Ti2CuNi3Al2 (P-4m2)

Ti2CuNi3Al2 was derived from Ti2PdNi3Al2 (P-4m2) by replacing Pd by Cu.

Method
We optimised the atoms and lattice with plane-wave r2SCAN in our DFT code, keeping the symmetry. For comparison we relaxed it with the hybrid HSE06 (our DFT code).

Computing times, on virtual CPUs of a shared AMD EPYC server
Method | k-points | One run
r2SCAN (our DFT code) | 9×9×6 | 74 s on 1 CPU
r2SCAN-L (VASP) | 9×9×6 | not given
r2SCAN+rVV10 (our DFT code) | 9×9×6 | 52 s on 1 CPU
HSE06 (our DFT code) | 7×7×5 | 2.1 min on 4 CPUs
One run is the wall time to compute the 8-atom cell from scratch, at fixed geometry with those k-points, plus any analysis of its bands, orbitals and charges, which differs between methods.

The properties listed below are for a state with no moment on Ni. The resistivity is only the part that phonons cause in a perfect, ordered crystal, by the Boltzmann equation with harmonic phonons and no thermal expansion. In tests, half of 74 compounds measured 1.1 to 2 times r2SCAN's value, or 1.2 to 2.1 times PBEsol's, in part from their defects. A quarter measured more, carbides often several times as much, and a few about a third less than was computed. With a mean free path under about 3 nm a real metal's resistivity begins to saturate. That is left out, and may be why PBEsol puts titanium's and vanadium's about 25% high. Vanadium's is 60% high in r2SCAN, which makes its coupling too strong. The mean over directions is the inverse of the mean conductivity, and is near a polycrystal's value. HSE06 tends to make a metal's bands too wide and its moments too large, so a GGA is often nearer to measurement.

Structure
data_Ti2CuNi3Al2
_symmetry_space_group_name_H-M 'P-4m2'
_symmetry_Int_Tables_number 115
_cell_length_a 4.154
_cell_length_b 4.154
_cell_length_c 5.888
_cell_angle_alpha 90
_cell_angle_beta 90
_cell_angle_gamma 90
loop_
_atom_site_label
_atom_site_fract_x
_atom_site_fract_y
_atom_site_fract_z
Al1 0.5 0 0.2498
Ti1 0 0.5 0.2438
Ni1 0 0 0
Ni2 0.5 0.5 0
Ni3 0.5 0.5 0.5
Cu1 0 0 0.5

Properties
Property | r2SCAN | HSE06
Formation energy (eV/atom) | −0.570 | −0.557
Volume per atom (Å³) | 12.70 | 12.72
Resistivity from phonons at 300 K (mean over directions), in μΩ cm | 42.7 | n/a
Bulk modulus (GPa) | n/a | 169

It has no band gap in r2SCAN, and the states at the Fermi level are mainly Ni d and Ti d. It has none in HSE06 either. The force field EAM disagrees on the volume per atom, giving 14.04 Å³.

Stability
At 0 K, r2SCAN finds no imaginary vibration in a supercell of 144 atoms.